Relaxed structures: HfAuCu4

In HfAuCu4, one Hf atom in 4 was replaced by Sc or Nb. All runs used one cell of 24 atoms, in which the atoms and the lattice relaxed.

HfAuCu4 (F-43m), relaxed in r2SCAN+SOC:
{"group": "F-43m", "cell": {"a": 6.882}, "sites": [["Au", "4d", 0.25, 0.25, 0.75], ["Cu", "16e", 0.1248, 0.1248, 0.3752], ["Hf", "4a", 0, 0, 0]]}

HfAuCu4 (F-43m), relaxed in HSE06:
{"group": "F-43m", "cell": {"a": 6.94}, "sites": [["Au", "4d", 0.25, 0.25, 0.75], ["Cu", "16e", 0.1248, 0.1248, 0.3752], ["Hf", "4a", 0, 0, 0]]}

HfAuCu4 (F-43m), relaxed in HISS:
{"group": "F-43m", "cell": {"a": 6.925}, "sites": [["Au", "4d", 0.25, 0.25, 0.75], ["Cu", "16e", 0.1247, 0.1247, 0.3753], ["Hf", "4a", 0, 0, 0]]}

Sc substituting for Hf in HfAuCu4 (F-43m), 1 in 4, relaxed in r2SCAN:
{"group": "P-43m", "cell": {"a": 6.893}, "sites": [["Au", "4e", 0.2506, 0.2506, 0.7494], ["Cu", "4e", 0.3752, 0.3752, 0.3752], ["Cu", "12i", 0.1251, 0.1251, 0.3762], ["Hf", "3c", 0, 0.5, 0.5], ["Sc", "1a", 0, 0, 0]]}

Sc substituting for Hf in HfAuCu4 (F-43m), 1 in 4, relaxed in PBEsol:
{"group": "P-43m", "cell": {"a": 6.858}, "sites": [["Au", "4e", 0.2506, 0.2506, 0.7494], ["Cu", "4e", 0.3752, 0.3752, 0.3752], ["Cu", "12i", 0.125, 0.125, 0.376], ["Hf", "3c", 0, 0.5, 0.5], ["Sc", "1a", 0, 0, 0]]}

Sc substituting for Hf in HfAuCu4 (F-43m), 1 in 4, relaxed in r2SCAN+SOC:
{"group": "P-43m", "cell": {"a": 6.886}, "sites": [["Au", "4e", 0.2508, 0.2508, 0.7492], ["Cu", "4e", 0.3752, 0.3752, 0.3752], ["Cu", "12i", 0.1251, 0.1251, 0.3762], ["Hf", "3c", 0, 0.5, 0.5], ["Sc", "1a", 0, 0, 0]]}

Sc substituting for Hf in HfAuCu4 (F-43m), 1 in 4, relaxed in HSE06:
{"group": "P-43m", "cell": {"a": 6.946}, "sites": [["Au", "4e", 0.2513, 0.2513, 0.7487], ["Cu", "4e", 0.3751, 0.3751, 0.3751], ["Cu", "12i", 0.1249, 0.1249, 0.3761], ["Hf", "3c", 0, 0.5, 0.5], ["Sc", "1a", 0, 0, 0]]}

Sc substituting for Hf in HfAuCu4 (F-43m), 1 in 4, relaxed in HISS:
{"group": "P-43m", "cell": {"a": 6.932}, "sites": [["Au", "4e", 0.2516, 0.2516, 0.7484], ["Cu", "4e", 0.3751, 0.3751, 0.3751], ["Cu", "12i", 0.1249, 0.1249, 0.3761], ["Hf", "3c", 0, 0.5, 0.5], ["Sc", "1a", 0, 0, 0]]}

Nb substituting for Hf in HfAuCu4 (F-43m), 1 in 4, relaxed in r2SCAN:
{"group": "P-43m", "cell": {"a": 6.872}, "sites": [["Au", "4e", 0.25, 0.25, 0.75], ["Cu", "4e", 0.3749, 0.3749, 0.3749], ["Cu", "12i", 0.1239, 0.1239, 0.3731], ["Hf", "3c", 0, 0.5, 0.5], ["Nb", "1a", 0, 0, 0]]}

Nb substituting for Hf in HfAuCu4 (F-43m), 1 in 4, relaxed in PBEsol:
{"group": "P-43m", "cell": {"a": 6.838}, "sites": [["Au", "4e", 0.2498, 0.2498, 0.7502], ["Cu", "4e", 0.375, 0.375, 0.375], ["Cu", "12i", 0.1239, 0.1239, 0.3732], ["Hf", "3c", 0, 0.5, 0.5], ["Nb", "1a", 0, 0, 0]]}

Nb substituting for Hf in HfAuCu4 (F-43m), 1 in 4, relaxed in r2SCAN+SOC:
{"group": "P-43m", "cell": {"a": 6.866}, "sites": [["Au", "4e", 0.2499, 0.2499, 0.7501], ["Cu", "4e", 0.375, 0.375, 0.375], ["Cu", "12i", 0.1239, 0.1239, 0.3732], ["Hf", "3c", 0, 0.5, 0.5], ["Nb", "1a", 0, 0, 0]]}

Nb substituting for Hf in HfAuCu4 (F-43m), 1 in 4, relaxed in HSE06:
{"group": "P-43m", "cell": {"a": 6.918}, "sites": [["Au", "4e", 0.2499, 0.2499, 0.7501], ["Cu", "4e", 0.3749, 0.3749, 0.3749], ["Cu", "12i", 0.1236, 0.1236, 0.3729], ["Hf", "3c", 0, 0.5, 0.5], ["Nb", "1a", 0, 0, 0]]}

Nb substituting for Hf in HfAuCu4 (F-43m), 1 in 4, relaxed in HISS:
{"group": "P-43m", "cell": {"a": 6.902}, "sites": [["Au", "4e", 0.2497, 0.2497, 0.7503], ["Cu", "4e", 0.3749, 0.3749, 0.3749], ["Cu", "12i", 0.1236, 0.1236, 0.373], ["Hf", "3c", 0, 0.5, 0.5], ["Nb", "1a", 0, 0, 0]]}
